Relaxed structures: Au8Sn

Films of Au8Sn with (001) faces were cut to different thicknesses. Each has the bulk's composition, and bare surfaces. The in-plane lattice was held at the bulk's, and all atoms relaxed.

The (001) surface of Au8Sn (I4/mmm), 4.1 Å film, relaxed in r2SCAN:
18
Lattice="8.9184 0 0 0 8.9184 0 0 0 15.0422" pbc="T T F"
Sn 4.459 4.459 6.268
Au 4.459 1.402 6.478
Au 1.402 4.459 6.478
Au 7.517 4.459 6.478
Au 4.459 7.517 6.478
Au 1.428 1.428 6.68
Au 7.491 1.428 6.68
Au 1.428 7.491 6.68
Au 7.491 7.491 6.68
Au 3.032 3.032 8.362
Au 5.887 3.032 8.362
Au 3.032 5.887 8.362
Au 5.887 5.887 8.362
Au 3.058 0 8.564
Au 5.861 0 8.564
Au 0 3.058 8.564
Au 0 5.861 8.564
Sn 0 0 8.774

The (001) surface of Au8Sn (I4/mmm), 4.1 Å film, relaxed in PBEsol:
18
Lattice="8.8076 0 0 0 8.8076 0 0 0 15.0422" pbc="T T F"
Sn 4.404 4.404 6.325
Au 4.404 1.407 6.507
Au 1.407 4.404 6.507
Au 7.401 4.404 6.507
Au 4.404 7.401 6.507
Au 1.428 1.428 6.629
Au 7.38 1.428 6.629
Au 1.428 7.38 6.629
Au 7.38 7.38 6.629
Au 2.976 2.976 8.413
Au 5.832 2.976 8.413
Au 2.976 5.832 8.413
Au 5.832 5.832 8.413
Au 2.997 0 8.536
Au 5.811 0 8.536
Au 0 2.997 8.536
Au 0 5.811 8.536
Sn 0 0 8.717

The (001) surface of Au8Sn (I4/mmm), 6.1 Å film, relaxed in r2SCAN:
27
Lattice="8.9184 0 0 0 8.9184 0 0 0 17.0844" pbc="T T F"
Sn 4.459 4.459 6.4
Au 1.486 1.486 6.554
Au 4.459 1.45 6.587
Au 7.432 1.486 6.554
Au 1.45 4.459 6.587
Au 7.468 4.459 6.587
Au 1.486 7.432 6.554
Au 7.432 7.432 6.554
Au 4.459 7.468 6.587
Sn 0 0 8.542
Au 2.966 0 8.542
Au 5.953 0 8.542
Au 0 2.966 8.542
Au 3.002 3.002 8.542
Au 5.916 3.002 8.542
Au 3.002 5.916 8.542
Au 5.916 5.916 8.542
Au 0 5.953 8.542
Au 1.486 1.486 10.531
Au 4.459 1.45 10.497
Au 7.432 1.486 10.531
Au 1.45 4.459 10.497
Au 7.468 4.459 10.497
Au 1.486 7.432 10.531
Au 7.432 7.432 10.531
Au 4.459 7.468 10.497
Sn 4.459 4.459 10.685

The (001) surface of Au8Sn (I4/mmm), 6.1 Å film, relaxed in PBEsol:
27
Lattice="8.8076 0 0 0 8.8076 0 0 0 17.0844" pbc="T T F"
Sn 4.404 4.404 6.397
Au 4.404 1.437 6.59
Au 1.474 1.474 6.562
Au 7.334 1.474 6.562
Au 1.437 4.404 6.59
Au 7.37 4.404 6.59
Au 1.474 7.334 6.562
Au 7.334 7.334 6.562
Au 4.404 7.37 6.59
Sn 0 0 8.542
Au 2.935 0 8.542
Au 5.873 0 8.542
Au 0 2.935 8.542
Au 2.958 2.958 8.542
Au 5.849 2.958 8.542
Au 2.958 5.849 8.542
Au 5.849 5.849 8.542
Au 0 5.873 8.542
Au 4.404 1.437 10.494
Au 1.474 1.474 10.523
Au 7.334 1.474 10.523
Au 1.437 4.404 10.494
Au 7.37 4.404 10.494
Au 1.474 7.334 10.523
Au 7.334 7.334 10.523
Au 4.404 7.37 10.494
Sn 4.404 4.404 10.687

The (001) surface of Au8Sn (I4/mmm), 8.2 Å film, relaxed in r2SCAN:
36
Lattice="8.9184 0 0 0 8.9184 0 0 0 19.1265" pbc="T T F"
Sn 4.459 4.459 6.196
Au 1.532 1.532 6.557
Au 4.459 1.465 6.562
Au 7.386 1.532 6.557
Au 1.465 4.459 6.562
Au 7.454 4.459 6.562
Au 1.532 7.386 6.557
Au 7.386 7.386 6.557
Au 4.459 7.454 6.562
Sn 0 0 8.396
Au 3.016 3.016 8.541
Au 5.902 3.016 8.541
Au 3.016 5.902 8.541
Au 5.902 5.902 8.541
Au 2.986 0 8.566
Au 5.933 0 8.566
Au 0 2.986 8.566
Au 0 5.933 8.566
Au 1.443 1.443 10.586
Au 7.475 1.443 10.586
Au 4.459 1.474 10.561
Au 1.474 4.459 10.561
Au 7.445 4.459 10.561
Au 4.459 7.445 10.561
Au 1.443 7.475 10.586
Au 7.475 7.475 10.586
Sn 4.459 4.459 10.73
Au 2.994 0 12.564
Au 5.924 0 12.564
Au 2.927 2.927 12.569
Au 5.992 2.927 12.569
Au 0 2.994 12.564
Au 0 5.924 12.564
Au 2.927 5.992 12.569
Au 5.992 5.992 12.569
Sn 0 0 12.931

The (001) surface of Au8Sn (I4/mmm), 8.2 Å film, relaxed in PBEsol:
36
Lattice="8.8076 0 0 0 8.8076 0 0 0 19.1265" pbc="T T F"
Sn 4.404 4.404 6.229
Au 4.404 1.446 6.579
Au 1.504 1.504 6.565
Au 7.304 1.504 6.565
Au 1.446 4.404 6.579
Au 7.362 4.404 6.579
Au 1.504 7.304 6.565
Au 7.304 7.304 6.565
Au 4.404 7.362 6.579
Sn 0 0 8.438
Au 2.965 2.965 8.546
Au 5.843 2.965 8.546
Au 2.965 5.843 8.546
Au 5.843 5.843 8.546
Au 2.947 0 8.569
Au 5.86 0 8.569
Au 0 2.947 8.569
Au 0 5.86 8.569
Au 1.439 1.439 10.58
Au 7.369 1.439 10.58
Au 4.404 1.457 10.557
Au 1.457 4.404 10.557
Au 7.351 4.404 10.557
Au 1.439 7.369 10.58
Au 4.404 7.351 10.557
Au 7.369 7.369 10.58
Sn 4.404 4.404 10.689
Au 2.958 0 12.547
Au 5.85 0 12.547
Au 0 2.958 12.547
Au 0 5.85 12.547
Au 2.9 2.9 12.562
Au 5.907 2.9 12.562
Au 2.9 5.907 12.562
Au 5.907 5.907 12.562
Sn 0 0 12.898
